Crystal record: Nb6C5N (P-31m)

Nb6C5N was built from NbN (P63/mmc) by replacing 83.3% of the N by C in an ordered pattern.

Method
Structure relaxed by PBEsol in the program Quantum ESPRESSO. Relaxed separately: the machine-learned potential PET-OMAD-S.

Computing times, on virtual CPUs of a shared server
Method | k-points | One run
PBEsol (Quantum ESPRESSO) | 8×8×6 | 2.1 min on 6 CPUs
SCAN (VASP) | 8×8×6 | not given
PET-OMAD-S | n/a | under 1 s on 1 CPU
One run is the wall time to compute the 12-atom cell from scratch, at fixed geometry with those k-points, plus any analysis of its bands, orbitals and charges, which differs between methods.

The density of states is a broadened average over interpolated bands, and can be 20% or more from the value at the Fermi level itself. The formation energy's elemental references include diamond-cubic C.

Structure
data_Nb6C5N
_symmetry_space_group_name_H-M 'P-31m'
_symmetry_Int_Tables_number 162
_cell_length_a 5.32
_cell_length_b 5.32
_cell_length_c 5.322
_cell_angle_alpha 90
_cell_angle_beta 90
_cell_angle_gamma 120
loop_
_atom_site_label
_atom_site_fract_x
_atom_site_fract_y
_atom_site_fract_z
C1 0.3333 0.6667 0.5
C2 0 0 0.5
C3 0.3333 0.6667 0
N1 0 0 0
Nb1 0 0.6666 0.2529

Stability
At 0 K, PET-OMAD-S finds no imaginary vibration at the zone centre. Its PBEsol energy of mixing from NbN and NbC in the P63/mmc structure is −10 meV/atom.

Properties
Property | Method and value
Formation energy (eV/atom) | PBEsol gives −0.686, PET-OMAD-S gives −0.712
Volume per atom (Å³) | PBEsol gives 10.87, PET-OMAD-S gives 10.85
Bulk modulus (GPa) | PET-OMAD-S gives 287
Density of states within 0.4 eV of E_F (states/eV per atom) | PBEsol gives 0.42

It has no band gap in PBEsol, and the states at the Fermi level are mainly Nb d.